Relaxed structures: Bi3V3N8

In Bi3V3N8, one V atom in 6 (site 3 of 3) was replaced by Sn or Hf. All runs used one cell of 28 atoms, in which the atoms and the lattice relaxed.

Sn substituting for V (site 3 of 3) in Bi3V3N8 (Pm), 1 in 6, relaxed in PBE:
28
Lattice="0 6.8223 0 3.6359 -3.4111 -7.0918 -9.2188 0 -1.1597" pbc="T T T"
Bi 0.541 -1.713 -6.757
Bi 0.541 1.713 -6.757
V -2.872 -1.692 -6.279
V -2.872 1.692 -6.279
N -3.726 0 -5.892
N -3.595 3.411 -5.938
N -6.341 -1.501 -5.755
N -6.341 1.501 -5.755
N -1.402 -1.682 -5.498
N -1.402 1.682 -5.498
Sn -5.598 3.411 -5.377
V -5.494 0 -5.267
N -5.333 0 -3.415
N -5.26 3.411 -3.327
Bi -2.633 0 -2.794
Bi -2.641 3.411 -2.785
Bi 0.656 1.696 -2.335
N -7.879 3.411 -2.286
Bi 0.656 5.126 -2.335
N -7.902 0 -2.239
V -6.036 0 -1.826
N -1.512 1.701 -1.803
V -6.012 3.411 -1.81
N -1.512 5.122 -1.803
N -6.084 1.699 -1.01
N -6.084 5.123 -1.01
N -3.875 0 -0.929
N -3.858 3.411 -0.896

Hf substituting for V (site 3 of 3) in Bi3V3N8 (Pm), 1 in 6, relaxed in PBE:
28
Lattice="0 6.8831 0 3.6107 -3.4415 -7.0229 -9.2189 0 -1.183" pbc="T T T"
Bi 0.471 -1.728 -6.673
Bi 0.471 1.728 -6.673
V -2.927 -1.707 -6.261
V -2.927 1.707 -6.261
N -3.66 3.442 -5.986
N -3.723 0 -5.898
N -6.258 -1.528 -5.738
N -6.258 1.528 -5.738
N -1.479 -1.701 -5.425
N -1.479 1.701 -5.425
V -5.493 0 -5.286
Hf -5.585 3.442 -5.347
N -5.371 0 -3.404
N -5.223 3.442 -3.352
Bi -2.632 0 -2.768
Bi -2.617 3.442 -2.766
Bi 0.643 1.7 -2.293
N -7.875 3.442 -2.31
Bi 0.643 5.183 -2.293
N -7.918 0 -2.219
V -6.028 0 -1.825
N -1.523 1.709 -1.768
V -6.005 3.442 -1.833
N -1.523 5.174 -1.768
N -6.071 1.735 -1.047
N -6.071 5.148 -1.047
N -3.9 0 -0.914
N -3.856 3.442 -0.887
